Relaxed structures: SnGeSi

The amount of In in SnGeSi was varied, by putting it in place of one Sn atom (site 3 of 4) in cells of 24 and 12 atoms. In each cell the atoms and the lattice relaxed.

SnGeSi (Pmm2), relaxed in r2SCAN (VASP):
{"group": "Pmm2", "cell": {"a": 4.139, "b": 4.17, "c": 17.754}, "sites": [["Ge", "1a", 0, 0, 0.68], ["Ge", "1c", 0.5, 0, 0.0725], ["Ge", "1c", 0.5, 0, 0.4001], ["Ge", "1d", 0.5, 0.5, 0.1498], ["Si", "1a", 0, 0, 0.3256], ["Si", "1a", 0, 0, 0.9979], ["Si", "1b", 0, 0.5, 0.9273], ["Si", "1d", 0.5, 0.5, 0.8561], ["Sn", "1b", 0, 0.5, 0.2396], ["Sn", "1b", 0, 0.5, 0.5921], ["Sn", "1c", 0.5, 0, 0.7698], ["Sn", "1d", 0.5, 0.5, 0.4892]]}

SnGeSi (Pmm2), relaxed in PBEsol (VASP):
{"group": "Pmm2", "cell": {"a": 4.123, "b": 4.173, "c": 17.69}, "sites": [["Ge", "1a", 0, 0, 0.6804], ["Ge", "1c", 0.5, 0, 0.0722], ["Ge", "1c", 0.5, 0, 0.3997], ["Ge", "1d", 0.5, 0.5, 0.1489], ["Si", "1a", 0, 0, 0.325], ["Si", "1a", 0, 0, 0.9976], ["Si", "1b", 0, 0.5, 0.9279], ["Si", "1d", 0.5, 0.5, 0.8568], ["Sn", "1b", 0, 0.5, 0.2392], ["Sn", "1b", 0, 0.5, 0.5927], ["Sn", "1c", 0.5, 0, 0.771], ["Sn", "1d", 0.5, 0.5, 0.4886]]}

In substituting for Sn (site 3 of 4) in SnGeSi (Pmm2), 12.5% In, relaxed in r2SCAN (VASP):
24
Lattice="-4.176 4.0631 0 4.176 4.0631 0 0 -4.0631 -18.0298" pbc="T T T"
Si 0 0 -18.002
Si 0 4.063 -18.002
Si -2.088 -0.002 -16.738
Si 2.088 0.002 -16.738
Si -2.088 2.032 -15.447
Si 2.088 2.032 -15.442
Sn 0.001 -2.032 -13.913
Sn -0.001 2.032 -13.913
Ge 0 0 -12.274
Ge 0 4.063 -12.274
Sn -2.088 0.049 -10.719
Sn 2.088 -0.049 -10.719
Sn 2.088 2.032 -8.767
In -2.088 2.032 -8.718
Ge -0.005 2.032 -7.186
Ge 0.005 6.095 -7.186
Si 0 0 -5.843
Si 0 4.063 -5.843
Sn -2.088 4.048 -4.316
Sn 2.088 4.078 -4.316
Ge -2.088 2.032 -2.679
Ge 2.088 2.032 -2.705
Ge 0.005 2.032 -1.323
Ge -0.005 6.095 -1.323

In substituting for Sn (site 3 of 4) in SnGeSi (Pmm2), 12.5% In, relaxed in PBEsol (VASP):
24
Lattice="-4.1658 4.0546 0 4.1658 4.0546 0 0 -4.0546 -17.9754" pbc="T T T"
Si 0 0 -17.939
Si 0 4.055 -17.939
Si -2.083 -0.001 -16.693
Si 2.083 0.001 -16.693
Si -2.083 2.027 -15.409
Si 2.083 2.027 -15.407
Sn -0.001 -2.027 -13.882
Sn 0.001 2.027 -13.882
Ge 0 0 -12.244
Ge 0 4.055 -12.244
Sn 2.083 -0.06 -10.688
Sn -2.083 0.06 -10.688
Sn 2.083 2.027 -8.757
In -2.083 2.027 -8.69
Ge 0.001 2.027 -7.162
Ge -0.001 6.082 -7.162
Si 0 0 -5.824
Si 0 4.055 -5.824
Sn -2.083 4.037 -4.295
Sn 2.083 4.072 -4.295
Ge -2.083 2.027 -2.657
Ge 2.083 2.027 -2.689
Ge 0.007 2.027 -1.31
Ge -0.007 6.082 -1.31

In substituting for Sn (site 3 of 4) in SnGeSi (Pmm2), 25% In, relaxed in r2SCAN (VASP):
12
Lattice="0 -4.0386 0 -4.1387 0 0 0 0 -18.2783" pbc="T T T"
Si 0 0 -18.249
Si -2.069 0 -16.973
Si -2.069 -2.019 -15.675
Sn 0 -2.019 -14.131
Ge 0 0 -12.486
Sn -2.069 0 -10.914
In -2.069 -2.019 -8.864
Ge 0 -2.019 -7.236
Si 0 0 -5.902
Sn -2.069 0 -4.341
Ge -2.069 -2.019 -2.71
Ge 0 -2.019 -1.328

In substituting for Sn (site 3 of 4) in SnGeSi (Pmm2), 25% In, relaxed in PBEsol (VASP):
12
Lattice="0 -4.0271 0 -4.1324 0 0 0 0 -18.2155" pbc="T T T"
Si 0 0 -18.179
Si -2.066 0 -16.92
Si -2.066 -2.014 -15.627
Sn 0 -2.014 -14.09
Ge 0 0 -12.443
Sn -2.066 0 -10.875
In -2.066 -2.014 -8.837
Ge 0 -2.014 -7.215
Si 0 0 -5.88
Sn -2.066 0 -4.323
Ge -2.066 -2.014 -2.693
Ge 0 -2.014 -1.319
